Relaxed structures: MnNiN2

In MnNiN2, one Ni atom in 8 was replaced by Mg, Al or Pt. All runs used one cell of 32 atoms, in which the atoms and the lattice relaxed.

MnNiN2 (I-42d), relaxed in HSE06:
{"group": "I-42d", "cell": {"a": 4.317, "c": 8.206}, "sites": [["Mn", "4b", 0, 0, 0.5], ["N", "8d", 0.2216, 0.25, 0.625], ["Ni", "4a", 0, 0, 0]]}

Mg substituting for Ni in MnNiN2 (I-42d), 1 in 8, relaxed in r2SCAN:
{"group": "I-4", "cell": {"a": 6.096, "c": 16.851}, "sites": [["Mg", "2c", 0, 0.5, 0.25], ["Mn", "4e", 0, 0, 0.2538], ["Mn", "4f", 0, 0.5, 0.001], ["Mn", "8g", 0.2431, 0.2545, 0.877], ["N", "8g", 0.0093, 0.7365, 0.5601], ["N", "8g", 0.0124, 0.2286, 0.319], ["N", "8g", 0.0143, 0.7378, 0.0639], ["N", "8g", 0.0148, 0.2321, 0.8106], ["Ni", "2a", 0, 0, 0], ["Ni", "2b", 0, 0, 0.5], ["Ni", "2d", 0, 0.5, 0.75], ["Ni", "8g", 0.2395, 0.7496, 0.8766]]}

Mg substituting for Ni in MnNiN2 (I-42d), 1 in 8, relaxed in PBEsol:
{"group": "I-4", "cell": {"a": 6.06, "c": 16.824}, "sites": [["Mg", "2c", 0, 0.5, 0.25], ["Mn", "4e", 0, 0, 0.2543], ["Mn", "4f", 0, 0.5, 0.0002], ["Mn", "8g", 0.2417, 0.2541, 0.8773], ["N", "8g", 0.0072, 0.7385, 0.5605], ["N", "8g", 0.012, 0.228, 0.3203], ["N", "8g", 0.013, 0.7377, 0.0635], ["N", "8g", 0.0147, 0.2324, 0.81], ["Ni", "2a", 0, 0, 0], ["Ni", "2b", 0, 0, 0.5], ["Ni", "2d", 0, 0.5, 0.75], ["Ni", "8g", 0.2378, 0.7503, 0.8761]]}

Mg substituting for Ni in MnNiN2 (I-42d), 1 in 8, relaxed in HSE06 (doubtful: the cells may differ in a second way, such as a distortion that only some of them made, so their differences needn't come from the stated change):
{"group": "I-4", "cell": {"a": 6.186, "c": 16.248}, "sites": [["Mg", "2c", 0, 0.5, 0.25], ["Mn", "4e", 0, 0, 0.2569], ["Mn", "4f", 0, 0.5, 0.0047], ["Mn", "8g", 0.2384, 0.2559, 0.8765], ["N", "8g", 0.0086, 0.2281, 0.3207], ["N", "8g", 0.014, 0.2258, 0.8098], ["N", "8g", 0.0158, 0.7371, 0.0703], ["N", "8g", 0.0203, 0.7328, 0.5578], ["Ni", "2a", 0, 0, 0], ["Ni", "2b", 0, 0, 0.5], ["Ni", "2d", 0, 0.5, 0.75], ["Ni", "8g", 0.2335, 0.7438, 0.883]]}

Al substituting for Ni in MnNiN2 (I-42d), 1 in 8, relaxed in r2SCAN:
{"group": "I-4", "cell": {"a": 6.063, "c": 16.883}, "sites": [["Al", "2c", 0, 0.5, 0.25], ["Mn", "4e", 0, 0, 0.2526], ["Mn", "4f", 0, 0.5, 0.0017], ["Mn", "8g", 0.2442, 0.2531, 0.8764], ["N", "8g", 0.0118, 0.7382, 0.0641], ["N", "8g", 0.0118, 0.2474, 0.3127], ["N", "8g", 0.0132, 0.7365, 0.5606], ["N", "8g", 0.0147, 0.2329, 0.8108], ["Ni", "2a", 0, 0, 0], ["Ni", "2b", 0, 0, 0.5], ["Ni", "2d", 0, 0.5, 0.75], ["Ni", "8g", 0.2409, 0.7473, 0.8756]]}

Al substituting for Ni in MnNiN2 (I-42d), 1 in 8, relaxed in PBEsol:
{"group": "I-4", "cell": {"a": 6.033, "c": 16.827}, "sites": [["Al", "2c", 0, 0.5, 0.25], ["Mn", "4e", 0, 0, 0.2534], ["Mn", "4f", 0, 0.5, 0.0011], ["Mn", "8g", 0.2434, 0.2533, 0.8766], ["N", "8g", 0.0105, 0.7381, 0.5607], ["N", "8g", 0.0111, 0.2469, 0.3139], ["N", "8g", 0.0112, 0.7386, 0.0639], ["N", "8g", 0.0152, 0.2328, 0.8103], ["Ni", "2a", 0, 0, 0], ["Ni", "2b", 0, 0, 0.5], ["Ni", "2d", 0, 0.5, 0.75], ["Ni", "8g", 0.2392, 0.748, 0.8751]]}

Al substituting for Ni in MnNiN2 (I-42d), 1 in 8, relaxed in HSE06 (doubtful: the cells may differ in a second way, such as a distortion that only some of them made, so their differences needn't come from the stated change):
{"group": "I-4", "cell": {"a": 6.073, "c": 16.694}, "sites": [["Al", "2c", 0, 0.5, 0.25], ["Mn", "4e", 0, 0, 0.2557], ["Mn", "4f", 0, 0.5, 0.0048], ["Mn", "8g", 0.2389, 0.2544, 0.8764], ["N", "8g", 0.0089, 0.7382, 0.067], ["N", "8g", 0.0118, 0.2491, 0.3137], ["N", "8g", 0.0167, 0.2274, 0.8092], ["N", "8g", 0.021, 0.7329, 0.5567], ["Ni", "2a", 0, 0, 0], ["Ni", "2b", 0, 0, 0.5], ["Ni", "2d", 0, 0.5, 0.75], ["Ni", "8g", 0.236, 0.7412, 0.8765]]}

Pt substituting for Ni in MnNiN2 (I-42d), 1 in 8, relaxed in r2SCAN:
{"group": "I-4", "cell": {"a": 6.089, "c": 16.934}, "sites": [["Mn", "4e", 0, 0, 0.2481], ["Mn", "4f", 0, 0.5, 0.5014], ["Mn", "8g", 0.2465, 0.2481, 0.8761], ["N", "8g", 0.0109, 0.7382, 0.5627], ["N", "8g", 0.011, 0.2206, 0.3181], ["N", "8g", 0.013, 0.2406, 0.8125], ["N", "8g", 0.0147, 0.7355, 0.0607], ["Ni", "2a", 0, 0, 0], ["Ni", "2b", 0, 0, 0.5], ["Ni", "2d", 0, 0.5, 0.75], ["Ni", "8g", 0.2436, 0.7543, 0.8769], ["Pt", "2c", 0, 0.5, 0.25]]}

Pt substituting for Ni in MnNiN2 (I-42d), 1 in 8, relaxed in PBEsol:
{"group": "I-4", "cell": {"a": 6.048, "c": 16.917}, "sites": [["Mn", "4e", 0, 0, 0.2479], ["Mn", "4f", 0, 0.5, 0.5026], ["Mn", "8g", 0.2462, 0.2474, 0.876], ["N", "8g", 0.0093, 0.2213, 0.3181], ["N", "8g", 0.01, 0.7406, 0.5633], ["N", "8g", 0.0116, 0.2418, 0.8123], ["N", "8g", 0.0149, 0.735, 0.0601], ["Ni", "2a", 0, 0, 0], ["Ni", "2b", 0, 0, 0.5], ["Ni", "2d", 0, 0.5, 0.75], ["Ni", "8g", 0.2429, 0.7564, 0.8773], ["Pt", "2c", 0, 0.5, 0.25]]}

Pt substituting for Ni in MnNiN2 (I-42d), 1 in 8, relaxed in HSE06 (doubtful: the cells may differ in a second way, such as a distortion that only some of them made, so their differences needn't come from the stated change):
{"group": "I-4", "cell": {"a": 6.207, "c": 16.17}, "sites": [["Mn", "4e", 0, 0, 0.2509], ["Mn", "4f", 0, 0.5, 0.5016], ["Mn", "8g", 0.2451, 0.7547, 0.122], ["N", "8g", 0.0059, 0.7332, 0.5629], ["N", "8g", 0.0091, 0.7324, 0.0617], ["N", "8g", 0.0168, 0.2246, 0.3228], ["N", "8g", 0.023, 0.2373, 0.812], ["Ni", "2a", 0, 0, 0], ["Ni", "2b", 0, 0, 0.5], ["Ni", "2d", 0, 0.5, 0.75], ["Ni", "8g", 0.2427, 0.7554, 0.8673], ["Pt", "2c", 0, 0.5, 0.25]]}
